NiCoSe3 (Cmc21)

NiCoSe3 was built from FeCoSe3 (Cmc21) by replacing Fe by Ni.

How was it computed?
The geometry is from r2SCAN (VASP, 450 eV cutoff) under symmetry constraints. Single-point runs followed with mBEEF (VASP). Values from PBEsol (VASP) and the machine-learned potential PET-OMat-S follow a separate relaxation.

Computing times, on virtual CPUs of a shared Intel Xeon server
Method | k-points | One run
r2SCAN (VASP) | 9×6×9 | not given
r2SCAN (GPAW) | 9×6×9 | 16 min on 8 CPUs
PBEsol (VASP) | 9×6×9 | not given
mBEEF (VASP) | 9×6×9 | not given
PET-OMat-S | n/a | under 1 s on 1 CPU
PBEsol+DMFT (w2dynamics) | 10×8×10 | not given
One run is the wall time to compute the 10-atom cell from scratch, at fixed geometry with those k-points, plus any analysis of its bands, orbitals and charges, which differs between methods. DMFT's k-points and times are for primitive cells, which can have fewer atoms, and one run covers its bands and all the iterations of its loop.

The properties listed below are for a state with no moment on Co or Ni. mBEEF is a meta-GGA that was fitted to molecules, solids and adsorption together. The density of states is a broadened average over interpolated bands, and can be 20% or more from the value at the Fermi level itself.

Where are the atoms?
The crystal is orthorhombic (Cmc21). Its primitive cell in fractional coordinates:
a, b, c = 3.587, 5.141, 9.276 Å; α, β, γ = 90°, 78.85°, 90°
Ni 0.3292 0.4908 0.3417
Ni 0.6708 0.9908 0.6583
Co 0.0045 0.4876 0.9911
Co 0.9955 0.9876 0.0089
Se 0.1111 0.7571 0.7778
Se 0.8889 0.2571 0.2222
Se 0.217 0.2515 0.5661
Se 0.783 0.7515 0.4339
Se 0.4459 0.7314 0.1083
Se 0.5541 0.2314 0.8917

What is known of its stability?
At 0 K, PET-OMat-S finds no imaginary vibration in a supercell of 80 atoms.

What does the calculation predict?
Property | Method and value
Formation energy (eV/atom) | r2SCAN gives −0.250, PBEsol gives −0.313, PET-OMat-S gives −0.237
Volume per atom (Å³) | r2SCAN gives 16.78, PBEsol gives 16.01, PET-OMat-S gives 16.95
Bulk modulus (GPa) | PET-OMat-S gives 84
Density of states at E_F (states/eV per atom) | r2SCAN gives 0.67, PBEsol gives 0.69, mBEEF gives 0.60

It has no band gap in r2SCAN, and the states at the Fermi level are mainly Co d, Ni d and Se p. Dynamical mean-field theory (PBEsol+DMFT in w2dynamics; U = 7.3 eV and J = 0.88 eV on Co d; U = 8.5 eV and J = 0.93 eV on Ni d; a static U of 3 eV on Se p) describes the paramagnet at 600 K. Such results depend on U and J, and some true Mott insulators stay metals. The paramagnet is a Fermi liquid. It has a mass enhancement of 1.3 and no large unscreened d moment.